Relaxed structures: Mg

In pure Mg, every Mg atom was replaced by Sc, Mn or Cd. Each began in the structure of Mg, and the atoms and the lattice relaxed within its symmetry.

Mg (Fm-3m), relaxed in PBE+SOC (SIESTA):
{"group": "Fm-3m", "cell": {"a": 4.509}, "sites": [["Mg", "4a", 0, 0, 0]]}

Sc (Fm-3m), relaxed in PBE+SOC (SIESTA):
{"group": "Fm-3m", "cell": {"a": 4.623}, "sites": [["Sc", "4a", 0, 0, 0]]}

Mn (Fm-3m), relaxed in PBE+SOC (SIESTA):
{"group": "Fm-3m", "cell": {"a": 3.507}, "sites": [["Mn", "4a", 0, 0, 0]]}

Cd (Fm-3m), relaxed in PBE (GPAW):
{"group": "Fm-3m", "cell": {"a": 4.482}, "sites": [["Cd", "4a", 0, 0, 0]]}

Cd (Fm-3m), relaxed in PBE+SOC (SIESTA):
{"group": "Fm-3m", "cell": {"a": 4.462}, "sites": [["Cd", "4a", 0, 0, 0]]}
